Relaxed structures: SnBrI

In SnBrI, every Sn atom was replaced by Ge, Sr, Cd or Ba. Each began in the structure of SnBrI, and the atoms and the lattice relaxed within its symmetry.

GeBrI (P3m1), relaxed in rev-vdW-DF2 (VASP):
{"group": "P3m1", "cell": {"a": 4.135, "c": 6.561}, "sites": [["Br", "1a", 0, 0, 0.7487], ["Ge", "1b", "1/3", "2/3", 0.9878], ["I", "1c", "2/3", "1/3", 0.2636]]}

CdBrI (P3m1), relaxed in rev-vdW-DF2 (VASP):
{"group": "P3m1", "cell": {"a": 4.156, "c": 6.541}, "sites": [["Br", "1a", 0, 0, 0.7535], ["Cd", "1b", "1/3", "2/3", 0.9887], ["I", "1c", "2/3", "1/3", 0.2578]]}

GeBrI (P3m1), held on the lattice of SnBrI, relaxed in rev-vdW-DF2 (VASP):
{"group": "P3m1", "cell": {"a": 4.41, "c": 6.634}, "sites": [["Br", "1a", 0, 0, 0.7686], ["Ge", "1b", "1/3", "2/3", 0.9866], ["I", "1c", "2/3", "1/3", 0.2449]]}
